Relaxed structures: Ti2Si2O7

A uniaxial stress strained Ti2Si2O7 along [010]. Positive strain is tensile. The atoms and the rest of the lattice relaxed, so that the only stress is the imposed one.

Ti2Si2O7 (C2/m), spin-polarized, relaxed in PBEsol (Quantum ESPRESSO):
{"group": "C2/m", "cell": {"a": 6.314, "b": 8.076, "c": 4.818, "beta": 101.57}, "sites": [["O", "2c", 0, 0, 0.5], ["O", "4i", 0.1025, 0.5, 0.2914], ["O", "8j", 0.2374, 0.1655, 0.2059], ["Si", "4i", 0.2274, 0, 0.4006], ["Ti", "4g", 0, 0.3231, 0]]}

Ti2Si2O7 (C2/m), spin-polarized, relaxed in r2SCAN (VASP) (doubtful: it relaxed to a cell whose proportions differ from the given one's by over 8%):
{"group": "C2/m", "cell": {"a": 6.396, "b": 8.455, "c": 4.589, "beta": 102.1}, "sites": [["O", "2c", 0, 0, 0.5], ["O", "4i", 0.103, 0.5, 0.2727], ["O", "8j", 0.24, 0.159, 0.2076], ["Si", "4i", 0.2286, 0, 0.4072], ["Ti", "4g", 0, 0.3099, 0]]}

Ti2Si2O7 (C2/m), +0.75% uniaxial strain along [010], spin-polarized, relaxed in PBEsol (Quantum ESPRESSO):
{"group": "C2/m", "cell": {"a": 6.313, "b": 8.135, "c": 4.796, "beta": 101.71}, "sites": [["O", "2c", 0, 0, 0.5], ["O", "4i", 0.1021, 0.5, 0.29], ["O", "8j", 0.237, 0.1646, 0.2051], ["Si", "4i", 0.2273, 0, 0.4002], ["Ti", "4g", 0, 0.3222, 0]]}

Ti2Si2O7 (C2/m), +0.75% uniaxial strain along [010], spin-polarized, relaxed in r2SCAN (VASP) (doubtful: it relaxed to a cell whose proportions differ from the given one's by over 8%):
{"group": "C2/m", "cell": {"a": 6.388, "b": 8.52, "c": 4.574, "beta": 102.32}, "sites": [["O", "2c", 0, 0, 0.5], ["O", "4i", 0.1023, 0.5, 0.2729], ["O", "8j", 0.2387, 0.1582, 0.2058], ["Si", "4i", 0.2281, 0, 0.4054], ["Ti", "4g", 0, 0.3104, 0]]}

Ti2Si2O7 (C2/m), +1.5% uniaxial strain along [010], spin-polarized, relaxed in PBEsol (Quantum ESPRESSO):
{"group": "C2/m", "cell": {"a": 6.311, "b": 8.196, "c": 4.771, "beta": 101.88}, "sites": [["O", "2c", 0, 0, 0.5], ["O", "4i", 0.1016, 0.5, 0.2885], ["O", "8j", 0.2366, 0.1637, 0.2042], ["Si", "4i", 0.2273, 0, 0.3997], ["Ti", "4g", 0, 0.3212, 0]]}

Ti2Si2O7 (C2/m), +1.5% uniaxial strain along [010], spin-polarized, relaxed in r2SCAN (VASP) (doubtful: it relaxed to a cell whose proportions differ from the given one's by over 8%):
{"group": "C2/m", "cell": {"a": 6.38, "b": 8.584, "c": 4.558, "beta": 102.51}, "sites": [["O", "2c", 0, 0, 0.5], ["O", "4i", 0.1018, 0.5, 0.2729], ["O", "8j", 0.2376, 0.1574, 0.2042], ["Si", "4i", 0.2276, 0, 0.4038], ["Ti", "4g", 0, 0.3109, 0]]}

Ti2Si2O7 (C2/m), +2.25% uniaxial strain along [010], spin-polarized, relaxed in PBEsol (Quantum ESPRESSO):
{"group": "C2/m", "cell": {"a": 6.309, "b": 8.256, "c": 4.749, "beta": 102.04}, "sites": [["O", "2c", 0, 0, 0.5], ["O", "4i", 0.1011, 0.5, 0.2872], ["O", "8j", 0.2362, 0.1629, 0.2033], ["Si", "4i", 0.2272, 0, 0.3991], ["Ti", "4g", 0, 0.3205, 0]]}

Ti2Si2O7 (C2/m), +2.25% uniaxial strain along [010], spin-polarized, relaxed in r2SCAN (VASP) (doubtful: it relaxed to a cell whose proportions differ from the given one's by over 8%):
{"group": "C2/m", "cell": {"a": 6.365, "b": 8.647, "c": 4.547, "beta": 102.58}, "sites": [["O", "2c", 0, 0, 0.5], ["O", "4i", 0.1012, 0.5, 0.2734], ["O", "8j", 0.2373, 0.1568, 0.2029], ["Si", "4i", 0.2276, 0, 0.4022], ["Ti", "4g", 0, 0.3117, 0]]}

Ti2Si2O7 (C2/m), +2.25% uniaxial strain along [010], other dimensions held, spin-polarized, relaxed in PBEsol (Quantum ESPRESSO):
{"group": "C2/m", "cell": {"a": 6.313, "b": 8.256, "c": 4.82, "beta": 101.56}, "sites": [["O", "2c", 0, 0, 0.5], ["O", "4i", 0.1023, 0.5, 0.29], ["O", "8j", 0.236, 0.1629, 0.2036], ["Si", "4i", 0.2275, 0, 0.3992], ["Ti", "4g", 0, 0.3228, 0]]}

Ti2Si2O7 (C2/m), +2.25% uniaxial strain along [010], other dimensions held, spin-polarized, relaxed in r2SCAN (VASP) (doubtful: it relaxed to a cell whose proportions differ from the given one's by over 8%):
{"group": "C2/m", "cell": {"a": 6.396, "b": 8.647, "c": 4.588, "beta": 102.1}, "sites": [["O", "2c", 0, 0, 0.5], ["O", "4i", 0.1029, 0.5, 0.2747], ["O", "8j", 0.2388, 0.1568, 0.2043], ["Si", "4i", 0.2277, 0, 0.4034], ["Ti", "4g", 0, 0.3126, 0]]}
